Relaxed structures: LaSi2TaO8

Hydrostatic pressure was applied to LaSi2TaO8. The atoms and the lattice relaxed at each pressure.

LaSi2TaO8 (I-4m2), at 2.5 GPa, relaxed in PBEsol:
{"group": "I-4m2", "cell": {"a": 6.831, "c": 5.963}, "sites": [["La", "2a", 0, 0, 0], ["O", "8i", 0, 0.199, 0.3417], ["O", "8i", 0, 0.333, 0.9445], ["Si", "2b", 0, 0, 0.5], ["Si", "2d", 0, 0.5, 0.75], ["Ta", "2c", 0, 0.5, 0.25]]}

LaSi2TaO8 (I-4m2), at 5 GPa, relaxed in PBEsol:
{"group": "I-4m2", "cell": {"a": 6.799, "c": 5.948}, "sites": [["La", "2a", 0, 0, 0], ["O", "8i", 0, 0.1996, 0.3419], ["O", "8i", 0, 0.3325, 0.9442], ["Si", "2b", 0, 0, 0.5], ["Si", "2d", 0, 0.5, 0.75], ["Ta", "2c", 0, 0.5, 0.25]]}

LaSi2TaO8 (I-4m2), at 7.5 GPa, relaxed in PBEsol:
{"group": "I-4m2", "cell": {"a": 6.769, "c": 5.933}, "sites": [["La", "2a", 0, 0, 0], ["O", "8i", 0, 0.2001, 0.3421], ["O", "8i", 0, 0.332, 0.944], ["Si", "2b", 0, 0, 0.5], ["Si", "2d", 0, 0.5, 0.75], ["Ta", "2c", 0, 0.5, 0.25]]}
